Nb3W4Mo (P4/mmm)

The starting structure is a calculated one from the Alexandria database (agm005995982).

The geometry is from r2SCAN (our DFT code, 500 eV cutoff) under symmetry constraints. Values from PBEsol (our DFT code) and the machine-learned potential PET-OMat-S follow a separate relaxation.

Computing times, on virtual CPUs of a shared AMD EPYC server
Method | k-points | One run
r2SCAN (our DFT code) | 13×13×3 | 55 s on 1 CPU
PBEsol (our DFT code) | 13×13×3 | 37 s on 1 CPU
MGGAC (VASP) | 13×13×3 | not given
r2SCAN+SOC (our DFT code) | 13×13×3 | 69 s on 2 CPUs
HSE06 (our DFT code) | 11×11×3 | 28 s on 8 CPUs
PET-OMat-S | n/a | under 1 s on 1 CPU
One run is the wall time to compute the 8-atom cell from scratch, at fixed geometry with those k-points, plus any analysis of its bands, orbitals and charges, which differs between methods.

The resistivity is only the part that phonons cause in a perfect, ordered crystal, by the Boltzmann equation with harmonic phonons and no thermal expansion. In tests, half of 74 compounds measured 1.1 to 2 times r2SCAN's value, or 1.2 to 2.1 times PBEsol's, in part from their defects. A quarter measured more, carbides often several times as much, and a few about a third less than was computed. Spin-orbit coupling is left out, and can matter with W: in tests with Ta, W, Re, Ir and Pt, leaving it out put the resistivity 4 to 36% low. The mean over directions is the inverse of the mean conductivity, and is near a polycrystal's value.

data_Nb3W4Mo
_symmetry_space_group_name_H-M 'P4/mmm'
_symmetry_Int_Tables_number 123
_cell_length_a 3.208
_cell_length_b 3.208
_cell_length_c 12.86
_cell_angle_alpha 90
_cell_angle_beta 90
_cell_angle_gamma 90
loop_
_atom_site_label
_atom_site_fract_x
_atom_site_fract_y
_atom_site_fract_z
Nb1 0 0 0
Nb2 0 0 0.2518
Mo1 0 0 0.5
W1 0.5 0.5 0.1266
W2 0.5 0.5 0.3793

Method | Formation energy (eV/atom) | Volume per atom (Å³) | Resistivity from phonons at 300 K (mean over directions), in μΩ cm | Bulk modulus (GPa)
r2SCAN | −0.048 | 16.54 | 4.6 | n/a
PBEsol | −0.057 | 16.23 | 4.3 | 263
PET-OMat-S | −0.029 | 16.82 | n/a | 239

It has no band gap in r2SCAN, and the states at the Fermi level are mainly W d and Nb d. It has none in HSE06 either.

At 0 K, r2SCAN finds no imaginary vibration in a supercell of 256 atoms.